Relaxed structures: SrHOI

Films of SrHOI were cut with (010) or (110) faces. Each has the bulk's composition, and bare surfaces. The in-plane lattice was held at the bulk's, and all atoms relaxed.

SrHOI (Pnma), relaxed in HSE06:
{"group": "Pnma", "cell": {"a": 7.76, "b": 4.252, "c": 10.971}, "sites": [["H", "4c", 0.2178, 0.75, 0.0923], ["I", "4c", 0.0268, 0.75, 0.6794], ["O", "4c", 0.133, 0.75, 0.0284], ["Sr", "4c", 0.1751, 0.25, 0.9195]]}

SrHOI (Pnma), relaxed in PBEsol:
{"group": "Pnma", "cell": {"a": 7.608, "b": 4.193, "c": 10.723}, "sites": [["H", "4c", 0.2249, 0.75, 0.0959], ["I", "4c", 0.0286, 0.75, 0.6782], ["O", "4c", 0.1343, 0.75, 0.0314], ["Sr", "4c", 0.1776, 0.25, 0.9189]]}

SrHOI (Pnma), relaxed in r2SCAN:
{"group": "Pnma", "cell": {"a": 7.752, "b": 4.26, "c": 10.826}, "sites": [["H", "4c", 0.2165, 0.75, 0.0963], ["I", "4c", 0.0265, 0.75, 0.6797], ["O", "4c", 0.1322, 0.75, 0.0308], ["Sr", "4c", 0.1779, 0.25, 0.9208]]}

The (010) surface of SrHOI (Pnma), 10.5 Å film, relaxed in HSE06:
40
Lattice="10.9594 0 0 0 7.7683 0 0 0 21.3887" pbc="T T F"
H 0.006 1.371 5.733
H 5.474 5.256 5.733
I 7.243 0.182 6.312
I 9.196 4.066 6.312
O 0.22 0.74 6.419
O 5.26 4.624 6.419
Sr 4.898 2.394 6.702
Sr 0.582 6.278 6.702
I 2.032 3.723 8.437
I 3.447 7.607 8.437
Sr 10.088 1.479 8.474
Sr 6.351 5.363 8.474
O 5.883 2.934 8.754
O 10.556 6.818 8.754
H 6.603 2.332 8.969
H 9.836 6.216 8.969
I 7.448 0.309 10.694
O 0.323 1.228 10.694
H 0.938 1.967 10.694
Sr 4.458 2.778 10.694
I 8.991 4.194 10.694
O 5.156 5.113 10.694
H 4.541 5.851 10.694
Sr 1.022 6.662 10.694
H 6.603 2.332 12.42
H 9.836 6.216 12.42
O 5.883 2.934 12.635
O 10.556 6.818 12.635
Sr 10.088 1.479 12.915
Sr 6.351 5.363 12.915
I 2.032 3.723 12.952
I 3.447 7.607 12.952
Sr 4.898 2.394 14.687
Sr 0.582 6.278 14.687
O 0.22 0.74 14.969
O 5.26 4.624 14.969
I 7.243 0.182 15.076
I 9.196 4.066 15.076
H 0.006 1.371 15.656
H 5.474 5.256 15.656

The (010) surface of SrHOI (Pnma), 10.5 Å film, relaxed in PBEsol:
40
Lattice="10.7235 0 0 0 7.6085 0 0 0 21.3887" pbc="T T F"
H 0.023 1.468 5.825
H 5.339 5.272 5.825
I 7.105 0.196 6.396
I 8.98 4.001 6.396
O 0.28 0.783 6.465
O 5.081 4.588 6.465
Sr 4.728 2.37 6.726
Sr 0.633 6.174 6.726
Sr 9.861 1.448 8.513
I 1.97 3.631 8.512
Sr 6.225 5.252 8.513
I 3.392 7.435 8.512
O 5.779 2.847 8.74
O 10.307 6.651 8.74
H 6.484 2.188 8.91
H 9.602 5.992 8.91
I 7.266 0.306 10.694
O 0.325 1.16 10.694
H 0.972 1.892 10.694
Sr 4.399 2.62 10.694
I 8.819 4.11 10.694
O 5.037 4.964 10.694
H 4.39 5.696 10.694
Sr 0.963 6.424 10.694
H 6.484 2.188 12.479
H 9.602 5.992 12.479
O 5.779 2.847 12.649
O 10.307 6.651 12.649
Sr 9.861 1.448 12.876
I 1.97 3.631 12.877
Sr 6.225 5.252 12.876
I 3.392 7.435 12.877
Sr 4.728 2.37 14.663
Sr 0.633 6.174 14.663
O 0.28 0.783 14.924
O 5.081 4.588 14.924
I 7.105 0.196 14.993
I 8.98 4.001 14.993
H 0.023 1.468 15.564
H 5.339 5.272 15.564

The (010) surface of SrHOI (Pnma), 10.5 Å film, relaxed in r2SCAN:
40
Lattice="10.8295 0 0 0 7.75 0 0 0 21.3887" pbc="T T F"
H 0.04 1.426 5.743
H 5.375 5.301 5.743
I 7.179 0.211 6.329
I 9.065 4.086 6.329
O 0.285 0.78 6.409
O 5.13 4.655 6.409
Sr 4.783 2.411 6.677
Sr 0.631 6.286 6.677
Sr 9.979 1.482 8.473
I 2.003 3.71 8.474
Sr 6.266 5.357 8.473
I 3.411 7.585 8.474
O 5.833 2.92 8.709
O 10.411 6.795 8.709
H 6.562 2.306 8.866
H 9.683 6.181 8.866
I 7.343 0.292 10.694
O 0.325 1.169 10.694
H 0.974 1.882 10.694
Sr 4.47 2.672 10.694
I 8.901 4.167 10.694
O 5.089 5.044 10.694
H 4.441 5.757 10.694
Sr 0.945 6.547 10.694
H 6.562 2.306 12.523
H 9.683 6.181 12.523
O 5.833 2.92 12.68
O 10.411 6.795 12.68
Sr 9.979 1.482 12.915
I 2.003 3.71 12.915
Sr 6.266 5.357 12.915
I 3.411 7.585 12.915
Sr 4.783 2.411 14.712
Sr 0.631 6.286 14.712
O 0.285 0.78 14.979
O 5.13 4.655 14.979
I 7.179 0.211 15.06
I 9.065 4.086 15.06
H 0.04 1.426 15.645
H 5.375 5.301 15.645

The (110) surface of SrHOI (Pnma), 9.2 Å film, relaxed in HSE06:
40
Lattice="8.8556 0 0 0 10.9594 0 0 0 21.9937" pbc="T T F"
I 7.247 7.498 5.882
H 2.608 10.568 6.057
O 2.074 10.879 6.789
I 6.171 1.089 6.912
Sr 6.329 4.395 6.87
Sr 0.024 10.05 7.522
I 0.66 3.995 7.639
H 3.362 4.368 7.582
O 4.196 4.101 7.986
Sr 2.936 1.559 8.314
H 6.832 6.537 8.385
O 6.585 5.715 8.833
O 0.713 0.685 9.228
H 0.085 1.413 9.239
I 1.899 7.798 9.742
H 3.754 10.193 9.727
Sr 4.454 5.669 9.928
O 3.573 0.047 10.208
I 6.924 8.912 10.428
Sr 8.271 5.362 10.585
Sr 1.332 10.841 11.409
I 2.679 3.433 11.566
O 6.029 5.527 11.785
Sr 5.149 0.189 12.066
I 7.704 2.319 12.252
H 5.849 4.713 12.266
O 0.034 6.165 12.766
H 0.662 6.893 12.754
O 3.017 0.236 13.161
H 2.77 1.057 13.608
Sr 6.666 7.038 13.68
O 5.407 9.581 14.008
I 0.086 9.475 14.354
H 6.241 9.847 14.412
Sr 0.723 4.571 14.471
I 3.432 6.569 15.082
Sr 3.274 9.875 15.124
O 7.528 5.399 15.205
H 6.995 5.089 15.936
I 2.355 2.018 16.112

The (110) surface of SrHOI (Pnma), 9.2 Å film, relaxed in PBEsol:
40
Lattice="8.6872 0 0 0 10.7235 0 0 0 21.9937" pbc="T T F"
I 7.07 7.36 5.941
H 2.679 10.292 6.158
Sr 6.195 4.291 6.898
O 2.1 10.618 6.865
I 6.076 1.034 7.092
I 0.667 3.937 7.637
H 3.234 4.284 7.646
Sr 0.062 9.797 7.582
O 4.095 4.005 8.024
H 6.745 6.426 8.337
Sr 2.901 1.551 8.384
O 6.488 5.611 8.832
O 0.681 0.703 9.247
H 0.034 1.433 9.211
I 1.839 7.648 9.716
H 3.636 9.905 9.753
Sr 4.383 5.583 9.932
O 3.479 0.012 10.242
I 6.794 8.709 10.456
Sr 8.16 5.251 10.572
Sr 1.259 10.612 11.422
I 2.626 3.347 11.538
O 5.941 5.374 11.752
Sr 5.037 0.221 12.061
H 5.784 4.543 12.241
I 7.581 2.287 12.278
O 0.052 6.065 12.746
H 0.699 6.794 12.783
O 2.932 0.25 13.162
Sr 6.519 6.913 13.61
H 2.675 1.064 13.657
O 5.325 9.367 13.969
H 6.186 9.646 14.348
Sr 0.67 4.435 14.412
I 0.066 9.298 14.357
I 3.344 6.396 14.901
O 7.319 5.256 15.129
Sr 3.225 9.653 15.096
H 6.74 4.931 15.836
I 2.35 1.998 16.053

The (110) surface of SrHOI (Pnma), 9.2 Å film, relaxed in r2SCAN:
40
Lattice="8.8433 0 0 0 10.8295 0 0 0 21.9937" pbc="T T F"
I 7.164 7.449 5.871
H 2.659 10.427 6.129
O 2.092 10.742 6.837
Sr 6.284 4.347 6.857
I 6.133 1.053 7.132
Sr 0.034 9.902 7.544
I 0.646 3.946 7.555
H 3.32 4.381 7.616
O 4.162 4.103 8.002
Sr 2.904 1.585 8.367
H 6.882 6.455 8.376
O 6.614 5.639 8.828
O 0.677 0.678 9.257
H 0.014 1.377 9.264
I 1.841 7.681 9.685
H 3.717 10.051 9.71
Sr 4.49 5.672 9.941
O 3.517 0.013 10.223
I 6.844 8.784 10.451
Sr 8.298 5.237 10.568
Sr 1.291 10.652 11.425
I 2.745 3.369 11.543
O 6.072 5.428 11.77
Sr 5.099 0.257 12.052
I 7.748 2.266 12.309
H 5.872 4.637 12.284
O 0.068 6.093 12.736
H 0.732 6.791 12.73
O 2.975 0.224 13.166
H 2.707 1.04 13.618
Sr 6.685 7 13.626
O 5.427 9.518 13.992
Sr 0.712 4.487 14.45
I 0.1 9.361 14.439
H 6.269 9.795 14.378
I 3.456 6.468 14.861
Sr 3.305 9.761 15.137
O 7.497 5.327 15.157
H 6.93 5.012 15.864
I 2.425 2.034 16.123
